Computed properties of ScIn3Al2N6 (P3m1)

The starting structure is that of InN (P6_3mc), with 1/6 of the In replaced by Sc and 1/3 of the In replaced by Al in one ordered arrangement.

PBEsol: plane-wave DFT (VASP), gave the structure
mBJ: DFT with a model potential (VASP), at the PBEsol geometry
PET-OMAD-S: machine-learned potential, relaxed for itself

Computing times, on virtual CPUs of a shared server
Method | k-points | One run
PBEsol (VASP) | 9×9×2 | 2.4 min on 1 CPU
mBJ (VASP) | 9×9×2 | 3.4 min on 2 CPUs
PET-OMAD-S | n/a | under 1 s on 1 CPU
One run is the wall time to compute the 12-atom cell from scratch, at fixed geometry with those k-points, plus any analysis of its bands, orbitals and charges, which differs between methods.

The crystal is trigonal (P3m1). Its primitive cell in POSCAR format:
ScIn3Al2N6
1.0
0 2.9306 1.692
0 -2.9306 1.692
16.4244 0 0
N Al Sc In
6 2 1 3
Direct
0.3333 0.6667 0.7023
0.6667 0.3333 0.8821
0.3333 0.6667 0.3883
0.6667 0.3333 0.5345
0.3333 0.6667 0.0272
0.6667 0.3333 0.2093
0.6667 0.3333 0.9963
0.3333 0.6667 0.5023
0.6667 0.3333 0.6625
0.3333 0.6667 0.8339
0.3333 0.6667 0.1607
0.6667 0.3333 0.3405

Sc has 4 N at 2.06 to 2.10 Å; Al has 4 N at 1.87 to 2.02 Å; In has 4 N at 2.11 to 2.19 Å.

Band gap (eV): PBEsol gives 0.78, mBJ gives 1.75
Formation energy (eV/atom): PBEsol gives −0.711, PET-OMAD-S gives −0.704
Volume per atom (Å³): PBEsol gives 13.57, PET-OMAD-S gives 13.57
Bulk modulus (GPa): PET-OMAD-S gives 151
Harmonic-mean electron mass (m_e): PBEsol gives 0.170
Harmonic-mean hole mass (m_e): PBEsol gives 0.55

In PBEsol the gap is direct; the valence edge is mainly N p; the conduction edge is mainly N s and In s.

At 0 K, PET-OMAD-S finds no imaginary vibration in a supercell of 48 atoms.